Relaxed structures: AgGaSeTe

A uniaxial stress strained AgGaSeTe along [0001]. Positive strain is tensile. The atoms and the rest of the lattice relaxed, so that the only stress is the imposed one.

AgGaSeTe (P3m1), -0.8% uniaxial strain along [0001], relaxed in PBEsol (VASP):
{"group": "P3m1", "cell": {"a": 3.854, "c": 6.821}, "sites": [["Ag", "1a", 0, 0, 0.4871], ["Ga", "1a", 0, 0, 0.0202], ["Se", "1c", "2/3", "1/3", 0.2374], ["Te", "1b", "1/3", "2/3", 0.7553]]}

AgGaSeTe (P3m1), -1.6% uniaxial strain along [0001], relaxed in PBEsol (VASP):
{"group": "P3m1", "cell": {"a": 3.865, "c": 6.766}, "sites": [["Ag", "1a", 0, 0, 0.4867], ["Ga", "1a", 0, 0, 0.0198], ["Se", "1c", "2/3", "1/3", 0.2384], ["Te", "1b", "1/3", "2/3", 0.755]]}

AgGaSeTe (P3m1), -2.4% uniaxial strain along [0001], relaxed in PBEsol (VASP):
{"group": "P3m1", "cell": {"a": 3.878, "c": 6.711}, "sites": [["Ag", "1a", 0, 0, 0.4865], ["Ga", "1a", 0, 0, 0.0194], ["Se", "1c", "2/3", "1/3", 0.2394], ["Te", "1b", "1/3", "2/3", 0.7547]]}

AgGaSeTe (P3m1), -2.4% uniaxial strain along [0001], other dimensions held, relaxed in PBEsol (VASP):
{"group": "P3m1", "cell": {"a": 3.841, "c": 6.711}, "sites": [["Ag", "1a", 0, 0, 0.4864], ["Ga", "1a", 0, 0, 0.0195], ["Se", "1c", "2/3", "1/3", 0.2389], ["Te", "1b", "1/3", "2/3", 0.7552]]}
